Relaxed structures: CuMnSb

Biaxial strain was applied to CuMnSb in the (100) plane. Positive strain is tensile. Indices refer to the conventional cell of the ordered crystal (I-4m2). The atoms and the rest of the lattice relaxed, so that the only stress is the imposed one.

CuMnSb (I-4m2), spin-polarized, relaxed in PBE:
{"group": "I-4m2", "cell": {"a": 4.319, "c": 6.054}, "sites": [["Cu", "2d", 0, 0.5, 0.75], ["Mn", "2b", 0, 0, 0.5], ["Sb", "2a", 0, 0, 0]]}

CuMnSb (I-4m2), -1% biaxial strain in the (100) plane, spin-polarized, relaxed in PBE:
{"group": "Imm2", "cell": {"a": 4.276, "b": 4.355, "c": 5.993}, "sites": [["Cu", "2b", 0, 0.5, 0.75], ["Mn", "2a", 0, 0, 0.5022], ["Sb", "2a", 0, 0, 0.9978]]}

CuMnSb (I-4m2), +1% biaxial strain in the (100) plane, spin-polarized, relaxed in PBE:
{"group": "Imm2", "cell": {"a": 4.283, "b": 4.362, "c": 6.114}, "sites": [["Cu", "2b", 0, 0.5, 0.7499], ["Mn", "2a", 0, 0, 0.5025], ["Sb", "2a", 0, 0, 0.9976]]}

CuMnSb (I-4m2), +2% biaxial strain in the (100) plane, spin-polarized, relaxed in PBE:
{"group": "Imm2", "cell": {"a": 4.246, "b": 4.406, "c": 6.175}, "sites": [["Cu", "2b", 0, 0.5, 0.7498], ["Mn", "2a", 0, 0, 0.5053], ["Sb", "2a", 0, 0, 0.995]]}

CuMnSb (I-4m2), +2% biaxial strain in the (100) plane, other dimensions held, spin-polarized, relaxed in PBE:
{"group": "Imm2", "cell": {"a": 4.319, "b": 4.406, "c": 6.175}, "sites": [["Cu", "2b", 0, 0.5, 0.7498], ["Mn", "2a", 0, 0, 0.5027], ["Sb", "2a", 0, 0, 0.9975]]}
